Relaxed structures: VPt3

In VPt3, one V atom in 8 was replaced by Si or Ir. All runs used one cell of 32 atoms, in which the atoms and the lattice relaxed.

Si substituting for V in VPt3 (I4/mmm), 1 in 8, spin-polarized, relaxed in r2SCAN (doubtful):
{"group": "P4/mmm", "cell": {"a": 7.739, "c": 7.862}, "sites": [["Pt", "1b", 0, 0, 0.5], ["Pt", "1d", 0.5, 0.5, 0.5], ["Pt", "2e", 0, 0.5, 0.5], ["Pt", "4j", 0.2522, 0.2522, 0], ["Pt", "8s", 0, 0.2499, 0.2492], ["Pt", "8t", 0.2501, 0.5, 0.2501], ["Si", "1a", 0, 0, 0], ["V", "1c", 0.5, 0.5, 0], ["V", "2f", 0, 0.5, 0], ["V", "4k", 0.25, 0.25, 0.5]]}

Si substituting for V in VPt3 (I4/mmm), 1 in 8, spin-polarized, relaxed in PBEsol:
{"group": "P4/mmm", "cell": {"a": 7.693, "c": 7.79}, "sites": [["Pt", "1b", 0, 0, 0.5], ["Pt", "1d", 0.5, 0.5, 0.5], ["Pt", "2e", 0, 0.5, 0.5], ["Pt", "4j", 0.2529, 0.2529, 0], ["Pt", "8s", 0, 0.2501, 0.2506], ["Pt", "8t", 0.2503, 0.5, 0.2508], ["Si", "1a", 0, 0, 0], ["V", "1c", 0.5, 0.5, 0], ["V", "2f", 0, 0.5, 0], ["V", "4k", 0.2501, 0.2501, 0.5]]}

Si substituting for V in VPt3 (I4/mmm), 1 in 8, spin-polarized, relaxed in HSE06 (doubtful):
{"group": "P4/mmm", "cell": {"a": 7.789, "c": 7.819}, "sites": [["Pt", "1b", 0, 0, 0.5], ["Pt", "1d", 0.5, 0.5, 0.5], ["Pt", "2e", 0, 0.5, 0.5], ["Pt", "4j", 0.2565, 0.2565, 0], ["Pt", "8s", 0, 0.2479, 0.2442], ["Pt", "8t", 0.2506, 0.5, 0.252], ["Si", "1a", 0, 0, 0], ["V", "1c", 0.5, 0.5, 0], ["V", "2f", 0, 0.5, 0], ["V", "4k", 0.2487, 0.2487, 0.5]]}

Ir substituting for V in VPt3 (I4/mmm), 1 in 8, spin-polarized, relaxed in r2SCAN:
{"group": "P4/mmm", "cell": {"a": 7.729, "c": 7.901}, "sites": [["Ir", "1a", 0, 0, 0], ["Pt", "1b", 0, 0, 0.5], ["Pt", "1d", 0.5, 0.5, 0.5], ["Pt", "2e", 0, 0.5, 0.5], ["Pt", "4j", 0.2545, 0.2545, 0], ["Pt", "8s", 0, 0.2505, 0.2512], ["Pt", "8t", 0.2507, 0.5, 0.2506], ["V", "1c", 0.5, 0.5, 0], ["V", "2f", 0, 0.5, 0], ["V", "4k", 0.2503, 0.2503, 0.5]]}

Ir substituting for V in VPt3 (I4/mmm), 1 in 8, spin-polarized, relaxed in PBEsol:
{"group": "P4/mmm", "cell": {"a": 7.689, "c": 7.822}, "sites": [["Ir", "1a", 0, 0, 0], ["Pt", "1b", 0, 0, 0.5], ["Pt", "1d", 0.5, 0.5, 0.5], ["Pt", "2e", 0, 0.5, 0.5], ["Pt", "4j", 0.2544, 0.2544, 0], ["Pt", "8s", 0, 0.2504, 0.2526], ["Pt", "8t", 0.2503, 0.5, 0.2515], ["V", "1c", 0.5, 0.5, 0], ["V", "2f", 0, 0.5, 0], ["V", "4k", 0.2499, 0.2499, 0.5]]}
